NiPt4Al5 (P4/mmm)

This crystal was derived from NiCu4Al5 (P4/mmm) by replacing Cu by Pt.

We optimised the atoms and lattice with plane-wave r2SCAN in our DFT code, keeping the symmetry. For comparison we relaxed it with PBEsol (our DFT code) and the machine-learned potential PET-OMat-S.

Computing times, on virtual CPUs of a shared AMD EPYC server
Method | k-points | One run
r2SCAN (our DFT code) | 11×11×2 | 53 s on 1 CPU
PBEsol (our DFT code) | 11×11×2 | 36 s on 1 CPU
LAK (VASP) | 11×11×2 | not given
HSE06 (our DFT code) | 10×10×2 | 44 s on 4 CPUs
PET-OMat-S | n/a | under 1 s on 1 CPU
One run is the wall time to compute the 10-atom cell from scratch, at fixed geometry with those k-points, plus any analysis of its bands, orbitals and charges, which differs between methods.

A machine-learned potential finds that this structure, once disturbed, distorts and gains at least 15 meV per atom. The properties listed below are for a state with no moment on Ni. The density of states is a broadened average over interpolated bands, and can be 20% or more from the value at the Fermi level itself.

The crystal is tetragonal, P4/mmm (No. 123), with a = 3.004 Å, c = 15.393 Å. Its sites are Al 1d (1/2, 1/2, 1/2), 2h (1/2, 1/2, 0.0880), 2h (1/2, 1/2, 0.2933); Ni 1a (0, 0, 0); Pt 2g (0, 0, 0.1903), 2g (0, 0, 0.3960).

At 0 K, PBEsol finds no imaginary vibration at the zone centre, though PET-OMat-S finds it unstable, with imaginary vibration in a supercell of 40 atoms (down to 29i cm⁻¹).

Formation energy (eV/atom): r2SCAN gives −0.922, PBEsol gives −0.882, PET-OMat-S gives −0.878
Volume per atom (Å³): r2SCAN gives 13.89, PBEsol gives 13.82, PET-OMat-S gives 14.22
Bulk modulus (GPa): PBEsol gives 194, PET-OMat-S gives 175
Density of states at E_F (states/eV per atom): r2SCAN gives 0.34, PBEsol gives 0.36
Highest phonon at Γ (cm⁻¹): PBEsol gives 372, PET-OMat-S gives 357

It has no band gap in r2SCAN. It has none in HSE06 either. The force field EAM has no result, as it relaxes the parent to another structure.